Relaxed structures: TaAs

In TaAs, every Ta atom was replaced by Nb, Mo or W. Each began in the structure of TaAs, and the atoms and the lattice relaxed within its symmetry.

WAs (I41md), held on the lattice of TaAs, relaxed in PBEsol (VASP):
{"group": "I4_1md", "cell": {"a": 3.432, "c": 11.601}, "sites": [["As", "4a", 0, 0, 0.668], ["W", "4a", 0, 0, 0.2494]]}
